Relaxed structures: Sn2Ge2Se3Te

In Sn2Ge2Se3Te, every Ge atom was replaced by Zn, Cd or Pb. Each began in the structure of Sn2Ge2Se3Te, and the atoms and the lattice relaxed within its symmetry.

Sn2Ge2Se3Te (P4/mmm), unstable to distortion according to a learned potential, relaxed in PBEsol (VASP):
{"group": "P4/mmm", "cell": {"a": 5.845, "c": 5.895}, "sites": [["Ge", "2e", 0, 0.5, 0.5], ["Se", "1b", 0, 0, 0.5], ["Se", "2f", 0, 0.5, 0], ["Sn", "1a", 0, 0, 0], ["Sn", "1c", 0.5, 0.5, 0], ["Te", "1d", 0.5, 0.5, 0.5]]}

Sn2Ge2Se3Te (P4/mmm), unstable to distortion according to a learned potential, relaxed in LDA (CP2K):
{"group": "P4/mmm", "cell": {"a": 5.802, "c": 5.847}, "sites": [["Ge", "2e", 0, 0.5, 0.5], ["Se", "1b", 0, 0, 0.5], ["Se", "2f", 0, 0.5, 0], ["Sn", "1a", 0, 0, 0], ["Sn", "1c", 0.5, 0.5, 0], ["Te", "1d", 0.5, 0.5, 0.5]]}

Sn2Zn2Se3Te (P4/mmm), unstable to distortion according to a learned potential, relaxed in PBEsol (VASP):
{"group": "P4/mmm", "cell": {"a": 5.683, "c": 5.828}, "sites": [["Se", "1b", 0, 0, 0.5], ["Se", "2f", 0, 0.5, 0], ["Sn", "1a", 0, 0, 0], ["Sn", "1c", 0.5, 0.5, 0], ["Te", "1d", 0.5, 0.5, 0.5], ["Zn", "2e", 0, 0.5, 0.5]]}

Sn2Zn2Se3Te (P4/mmm), unstable to distortion according to a learned potential, relaxed in LDA (CP2K):
{"group": "P4/mmm", "cell": {"a": 5.638, "c": 5.775}, "sites": [["Se", "1b", 0, 0, 0.5], ["Se", "2f", 0, 0.5, 0], ["Sn", "1a", 0, 0, 0], ["Sn", "1c", 0.5, 0.5, 0], ["Te", "1d", 0.5, 0.5, 0.5], ["Zn", "2e", 0, 0.5, 0.5]]}

Sn2Cd2Se3Te (P4/mmm), unstable to distortion according to a learned potential, relaxed in PBEsol (VASP):
{"group": "P4/mmm", "cell": {"a": 5.862, "c": 5.93}, "sites": [["Cd", "2e", 0, 0.5, 0.5], ["Se", "1b", 0, 0, 0.5], ["Se", "2f", 0, 0.5, 0], ["Sn", "1a", 0, 0, 0], ["Sn", "1c", 0.5, 0.5, 0], ["Te", "1d", 0.5, 0.5, 0.5]]}

Sn2Cd2Se3Te (P4/mmm), unstable to distortion according to a learned potential, relaxed in LDA (CP2K):
{"group": "P4/mmm", "cell": {"a": 5.817, "c": 5.88}, "sites": [["Cd", "2e", 0, 0.5, 0.5], ["Se", "1b", 0, 0, 0.5], ["Se", "2f", 0, 0.5, 0], ["Sn", "1a", 0, 0, 0], ["Sn", "1c", 0.5, 0.5, 0], ["Te", "1d", 0.5, 0.5, 0.5]]}

Sn2Pb2Se3Te (P4/mmm), unstable to distortion according to a learned potential, relaxed in PBEsol (VASP):
{"group": "P4/mmm", "cell": {"a": 6.136, "c": 6.119}, "sites": [["Pb", "2e", 0, 0.5, 0.5], ["Se", "1b", 0, 0, 0.5], ["Se", "2f", 0, 0.5, 0], ["Sn", "1a", 0, 0, 0], ["Sn", "1c", 0.5, 0.5, 0], ["Te", "1d", 0.5, 0.5, 0.5]]}

Sn2Pb2Se3Te (P4/mmm), unstable to distortion according to a learned potential, relaxed in LDA (CP2K):
{"group": "P4/mmm", "cell": {"a": 6.06, "c": 6.048}, "sites": [["Pb", "2e", 0, 0.5, 0.5], ["Se", "1b", 0, 0, 0.5], ["Se", "2f", 0, 0.5, 0], ["Sn", "1a", 0, 0, 0], ["Sn", "1c", 0.5, 0.5, 0], ["Te", "1d", 0.5, 0.5, 0.5]]}

Sn2Cd2Se3Te (P4/mmm), held on the lattice of Sn2Ge2Se3Te, relaxed in r2SCAN (VASP):
{"group": "P4/mmm", "cell": {"a": 5.912, "c": 5.973}, "sites": [["Cd", "2e", 0, 0.5, 0.5], ["Se", "1b", 0, 0, 0.5], ["Se", "2f", 0, 0.5, 0], ["Sn", "1a", 0, 0, 0], ["Sn", "1c", 0.5, 0.5, 0], ["Te", "1d", 0.5, 0.5, 0.5]]}

Sn2Cd2Se3Te (P4/mmm), held on the lattice of Sn2Ge2Se3Te, relaxed in PBEsol (VASP):
{"group": "P4/mmm", "cell": {"a": 5.849, "c": 5.905}, "sites": [["Cd", "2e", 0, 0.5, 0.5], ["Se", "1b", 0, 0, 0.5], ["Se", "2f", 0, 0.5, 0], ["Sn", "1a", 0, 0, 0], ["Sn", "1c", 0.5, 0.5, 0], ["Te", "1d", 0.5, 0.5, 0.5]]}

Sn2Cd2Se3Te (P4/mmm), held on the lattice of Sn2Ge2Se3Te, relaxed in LDA (CP2K):
{"group": "P4/mmm", "cell": {"a": 5.807, "c": 5.857}, "sites": [["Cd", "2e", 0, 0.5, 0.5], ["Se", "1b", 0, 0, 0.5], ["Se", "2f", 0, 0.5, 0], ["Sn", "1a", 0, 0, 0], ["Sn", "1c", 0.5, 0.5, 0], ["Te", "1d", 0.5, 0.5, 0.5]]}
